Relaxed structures: Fe13Sn3

In Fe13Sn3, every Fe atom was replaced by Cr, Mn, Co or Ru. Each began in the structure of Fe13Sn3, and the atoms and the lattice relaxed within its symmetry.

Co13Sn3 (Pm-3m), spin-polarized, unstable to distortion according to a learned potential, relaxed in r2SCAN (VASP):
{"group": "Pm-3m", "cell": {"a": 5.861}, "sites": [["Co", "1a", 0, 0, 0], ["Co", "1b", 0.5, 0.5, 0.5], ["Co", "3c", 0, 0.5, 0.5], ["Co", "8g", 0.2642, 0.2642, 0.2642], ["Sn", "3d", 0, 0, 0.5]]}

Ru13Sn3 (Pm-3m), spin-polarized, unstable to distortion according to a learned potential, relaxed in r2SCAN (VASP) (doubtful):
{"group": "Pm-3m", "cell": {"a": 6.266}, "sites": [["Ru", "1a", 0, 0, 0], ["Ru", "1b", 0.5, 0.5, 0.5], ["Ru", "3c", 0, 0.5, 0.5], ["Ru", "8g", 0.2559, 0.2559, 0.2559], ["Sn", "3d", 0, 0, 0.5]]}

Ru13Sn3 (Pm-3m), held on the lattice of Fe13Sn3, spin-polarized, relaxed in PBEsol (VASP):
{"group": "Pm-3m", "cell": {"a": 5.853}, "sites": [["Ru", "1a", 0, 0, 0], ["Ru", "1b", 0.5, 0.5, 0.5], ["Ru", "3c", 0, 0.5, 0.5], ["Ru", "8g", 0.2506, 0.2506, 0.2506], ["Sn", "3d", 0, 0, 0.5]]}

Ru13Sn3 (Pm-3m), held on the lattice of Fe13Sn3, spin-polarized, relaxed in r2SCAN (VASP) (doubtful):
{"group": "Pm-3m", "cell": {"a": 5.973}, "sites": [["Ru", "1a", 0, 0, 0], ["Ru", "1b", 0.5, 0.5, 0.5], ["Ru", "3c", 0, 0.5, 0.5], ["Ru", "8g", 0.2537, 0.2537, 0.2537], ["Sn", "3d", 0, 0, 0.5]]}
